Relaxed structures: SrCo2P2

Films of SrCo2P2 with (101) faces were cut to different thicknesses. Each has the bulk's composition, and bare surfaces. The in-plane lattice was held at the bulk's, and all atoms relaxed.

SrCo2P2 (I4/mmm), spin-polarized, relaxed in PBEsol (VASP):
{"group": "I4/mmm", "cell": {"a": 3.731, "c": 11.426}, "sites": [["Co", "4d", 0, 0.5, 0.25], ["P", "4e", 0, 0, 0.3501], ["Sr", "2a", 0, 0, 0]]}

The (101) surface of SrCo2P2 (I4/mmm), 3.5 Å film, spin-polarized, relaxed in PBEsol (VASP):
5
Lattice="3.7308 0 0 -1.8654 6.0098 0 0 0 15.4835" pbc="T T F"
P 0 5.052 6.542
Co 1.865 4.138 6.963
Sr 0 1.158 7.742
Co 0 4.188 8.52
P 1.865 3.273 8.941

The (101) surface of SrCo2P2 (I4/mmm), 7.1 Å film, spin-polarized, relaxed in PBEsol (VASP):
10
Lattice="3.7308 0 0 -1.8654 6.0098 0 0 0 19.0301" pbc="T T F"
P 0 4.319 6.519
Co 1.865 3.639 7.203
Sr 0 0.991 7.363
Co 0 4.278 8.76
P 1.865 3.268 9.282
P 1.865 0.206 9.748
Co 1.865 5.206 10.27
Sr 0 2.483 11.667
Co 0 5.845 11.827
P 1.865 5.165 12.511

The (101) surface of SrCo2P2 (I4/mmm), 10.6 Å film, spin-polarized, relaxed in PBEsol (VASP):
15
Lattice="3.7308 0 0 -1.8654 6.0098 0 0 0 22.5766" pbc="T T F"
P 0 4.743 6.496
Co 1.865 3.962 7.08
Sr 0 1.101 7.486
Co 0 4.396 8.731
P 1.865 3.316 9.068
P 1.865 0.115 10.011
Co 1.865 5.03 10.437
Sr 0 2.316 11.288
Co 0 5.612 12.14
P 1.865 4.517 12.565
P 1.865 1.316 13.509
Co 0 0.236 13.845
Sr 0 3.531 15.09
Co 1.865 0.67 15.497
P 1.865 5.898 16.081
